Cubic Er4NiCd from first principles

The starting structure is Materials Project mp-1212924.

Method
VASP relaxed the atoms and the lattice in PBE, with PBE PAW potentials (Ni_pv, Cd, Er_3), a 520 eV cutoff, Gaussian smearing of 0.1 eV and 4×4×4 k-points along the computed cell's own vectors. The spins are collinear and spin–orbit coupling is left out, so no moment has an orbital part. An atom's moment is the part within a sphere round it, so the atoms' moments needn't add up to the cell's.

Computing times, on virtual CPUs of a shared server
Method | k-points | Work | Runs | Total CPU time
PBE (VASP) | 4×4×4 | 1 cell of 24 atoms, relaxed | 4 | 9.9 h
A total includes any relaxation, mostly from another method's geometry, and further runs for band edges, spin states, other properties or references, whose cells and meshes can differ.

The 4f electrons of Er are frozen in the core, as in Er³⁺, so no computed moment includes theirs. By Hund's rules the free ion has 9 μB, from spin and orbit together, and a crystal's field can lower that. The PBE formation energy is against the pure elements, each relaxed by the same method, and has no fitted corrections. In a test on known compounds, such values lay typically 0.05 eV per atom from measured enthalpies, and over 0.18 in one case of ten. It doesn't show whether the crystal is stable against other compounds.

Results
Property | Method and value
Net spin moment of the 24-atom cell, without the 4f electrons of Er | PBE gives 0.00 μB
Formation energy | PBE gives −0.318 eV/atom
Volume | PBE gives 24.82 Å³ per atom

In PBE the state given has no atom with a moment of 0.1 μB or more, and no gap or one of under 0.1 eV. Its spins started with sizes of 1.5 μB on Ni. The crystal was first relaxed from a start with parallel spins, and two other patterns of signs were then tried at that geometry. Both ended with much the same moments as the first. An order that wasn't tried may lie lower. The relaxation kept the symmetry of the atoms and their starting spins. Any distortions of under 0.02 Å were then averaged out.

Structure
The crystal is cubic, F-43m (No. 216), with a = 13.356 Å. These and the sites are of the conventional cell, and the computed one has 24 atoms.

Element | Site | Position | Spin moment in PBE, without the 4f electrons of Er (μB)
Ni | 16e | 0.1425, 0.1425, 0.1425 | 0.00
Cd | 16e | 0.0814, 0.0814, 0.5814 | 0.00
Er | 16e | 0.1514, 0.1514, 0.3486 | 0.00
Er | 24f | 0, 0, 0.1887 | 0.00
Er | 24g | 0.0639, 1/4, 3/4 | 0.00

Experiment
The measured lattice constant a is 13.333 Å (Schappacher et al., 2008), while PBE gives 13.356 Å.